Relaxed structures: Ti4InBiN2

Films of Ti4InBiN2 with (11-20) faces were cut to different thicknesses. Each has the bulk's composition, and bare surfaces. The in-plane lattice was held at the bulk's, and all atoms relaxed.

The (11-20) surface of Ti4InBiN2 (P-6m2), 4.8 Å film, relaxed in r2SCAN:
24
Lattice="13.4375 0 0 0 5.5639 0 0 0 16.183" pbc="T T F"
Bi 6.719 1.33 5.89
In 0 2.471 6.506
Ti 4.367 2.903 6.565
Ti 9.07 2.903 6.565
Ti 2.47 0.76 6.732
Ti 10.968 0.76 6.732
N 3.494 4.654 6.658
N 9.944 4.654 6.658
Ti 4.682 0.05 8.092
Ti 8.756 0.05 8.092
N 3.517 1.882 8.092
N 9.921 1.882 8.092
Ti 2.353 3.741 8.092
Bi 6.719 3.675 8.092
Ti 11.084 3.741 8.092
In 0 5.312 8.092
Ti 2.47 0.76 9.451
Ti 10.968 0.76 9.451
N 3.494 4.654 9.525
N 9.944 4.654 9.525
Ti 4.367 2.903 9.618
Ti 9.07 2.903 9.618
In 0 2.471 9.677
Bi 6.719 1.33 10.293

The (11-20) surface of Ti4InBiN2 (P-6m2), 4.8 Å film, relaxed in PBEsol:
24
Lattice="13.3721 0 0 0 5.5132 0 0 0 16.183" pbc="T T F"
Bi 6.686 1.268 5.97
In 0 2.47 6.518
Ti 4.353 2.882 6.6
Ti 9.019 2.882 6.6
Ti 2.438 0.753 6.737
Ti 10.934 0.753 6.737
N 3.461 4.614 6.657
N 9.911 4.614 6.657
Ti 4.638 0.065 8.092
Ti 8.735 0.065 8.092
N 3.467 1.858 8.092
N 9.905 1.858 8.092
Ti 2.336 3.697 8.092
Bi 6.686 3.658 8.092
Ti 11.036 3.697 8.092
In 0 5.275 8.092
Ti 2.438 0.753 9.446
Ti 10.934 0.753 9.446
N 3.461 4.614 9.526
N 9.911 4.614 9.526
Ti 4.353 2.882 9.583
Ti 9.019 2.882 9.583
In 0 2.47 9.665
Bi 6.686 1.268 10.213

The (11-20) surface of Ti4InBiN2 (P-6m2), 6.4 Å film, relaxed in r2SCAN:
32
Lattice="13.4375 0 0 0 5.5639 0 0 0 17.7745" pbc="T T F"
Bi 6.719 1.326 5.902
Ti 4.295 2.897 6.545
Ti 9.143 2.897 6.545
In 0 2.51 6.598
Ti 2.426 0.776 6.711
Ti 11.012 0.776 6.711
N 3.403 4.635 6.696
N 10.035 4.635 6.696
Bi 6.719 3.744 7.878
In 0 5.357 8.005
Ti 4.547 0.038 8.103
Ti 8.89 0.038 8.103
N 3.476 1.886 8.093
N 9.961 1.886 8.093
Ti 2.363 3.699 8.185
Ti 11.074 3.699 8.185
Ti 2.363 0.917 9.59
Ti 11.074 0.917 9.59
Ti 4.547 2.82 9.671
Ti 8.89 2.82 9.671
N 3.476 4.668 9.682
N 9.961 4.668 9.682
In 0 2.575 9.769
Bi 6.719 0.962 9.897
N 3.403 1.853 11.078
N 10.035 1.853 11.078
Ti 2.426 3.558 11.063
Ti 11.012 3.558 11.063
Ti 4.295 0.115 11.23
Ti 9.143 0.115 11.23
In 0 5.292 11.177
Bi 6.719 4.108 11.872

The (11-20) surface of Ti4InBiN2 (P-6m2), 6.4 Å film, relaxed in PBEsol:
32
Lattice="13.3721 0 0 0 5.5132 0 0 0 17.7745" pbc="T T F"
Bi 6.686 1.225 6.003
In 0 2.514 6.601
Ti 4.287 2.876 6.589
Ti 9.085 2.876 6.589
Ti 2.398 0.769 6.732
Ti 10.974 0.769 6.732
N 3.38 4.598 6.707
N 9.992 4.598 6.707
Bi 6.686 3.722 7.889
In 0 5.319 8.018
Ti 4.513 0.052 8.114
Ti 8.859 0.052 8.114
N 3.438 1.868 8.104
N 9.934 1.868 8.104
Ti 2.344 3.662 8.187
Ti 11.028 3.662 8.187
Ti 2.344 0.906 9.588
Ti 11.028 0.906 9.588
Ti 4.513 2.808 9.66
Ti 8.859 2.808 9.66
N 3.438 4.625 9.67
N 9.934 4.625 9.67
In 0 2.562 9.756
Bi 6.686 0.965 9.886
Ti 2.398 3.526 11.042
Ti 10.974 3.526 11.042
N 3.38 1.842 11.068
N 9.992 1.842 11.068
Ti 4.287 0.119 11.185
Ti 9.085 0.119 11.185
In 0 5.27 11.173
Bi 6.686 3.982 11.771

The (11-20) surface of Ti4InBiN2 (P-6m2), 8.0 Å film, relaxed in r2SCAN:
40
Lattice="13.4375 0 0 0 5.5639 0 0 0 19.366" pbc="T T F"
Bi 6.719 1.365 5.784
In 0 2.568 6.544
Ti 4.273 2.873 6.542
Ti 9.164 2.873 6.542
Ti 2.388 0.784 6.741
Ti 11.049 0.784 6.741
N 3.381 4.627 6.72
N 10.057 4.627 6.72
Bi 6.719 3.778 7.757
Ti 4.538 0.044 8.072
Ti 8.899 0.044 8.072
N 3.452 1.871 8.128
N 9.985 1.871 8.128
In 0 5.391 8.073
Ti 2.348 3.68 8.187
Ti 11.089 3.68 8.187
Ti 2.433 0.915 9.683
Ti 11.005 0.915 9.683
Bi 6.719 0.963 9.683
In 0 2.633 9.683
Ti 4.517 2.78 9.683
Ti 8.92 2.78 9.683
N 3.505 4.649 9.683
N 9.933 4.649 9.683
N 3.452 1.871 11.238
N 9.985 1.871 11.238
Ti 2.348 3.68 11.179
Ti 11.089 3.68 11.179
Ti 4.538 0.044 11.294
Ti 8.899 0.044 11.294
In 0 5.391 11.293
Bi 6.719 3.778 11.609
Ti 2.388 0.784 12.625
Ti 11.049 0.784 12.625
N 3.381 4.627 12.646
N 10.057 4.627 12.646
In 0 2.568 12.822
Ti 4.273 2.873 12.824
Ti 9.164 2.873 12.824
Bi 6.719 1.365 13.582

The (11-20) surface of Ti4InBiN2 (P-6m2), 8.0 Å film, relaxed in PBEsol:
40
Lattice="13.3721 0 0 0 5.5132 0 0 0 19.366" pbc="T T F"
Bi 6.686 1.262 5.903
In 0 2.567 6.558
Ti 4.268 2.855 6.595
Ti 9.105 2.855 6.595
N 3.359 4.59 6.733
N 10.013 4.59 6.733
Ti 2.365 0.773 6.765
Ti 11.007 0.773 6.765
Bi 6.686 3.752 7.789
Ti 4.506 0.05 8.098
Ti 8.866 0.05 8.098
N 3.415 1.849 8.144
N 9.957 1.849 8.144
In 0 5.351 8.084
Ti 2.331 3.647 8.196
Ti 11.041 3.647 8.196
Ti 2.4 0.904 9.683
Ti 10.972 0.904 9.683
Bi 6.686 0.977 9.683
In 0 2.616 9.683
Ti 4.475 2.765 9.683
Ti 8.897 2.765 9.683
N 3.461 4.611 9.683
N 9.911 4.611 9.683
N 3.415 1.849 11.222
N 9.957 1.849 11.222
Ti 2.331 3.647 11.17
Ti 11.041 3.647 11.17
Ti 4.506 0.05 11.268
Ti 8.866 0.05 11.268
In 0 5.351 11.282
Bi 6.686 3.752 11.577
Ti 2.365 0.773 12.601
Ti 11.007 0.773 12.601
N 3.359 4.59 12.633
N 10.013 4.59 12.633
In 0 2.567 12.808
Ti 4.268 2.855 12.771
Ti 9.105 2.855 12.771
Bi 6.686 1.262 13.463
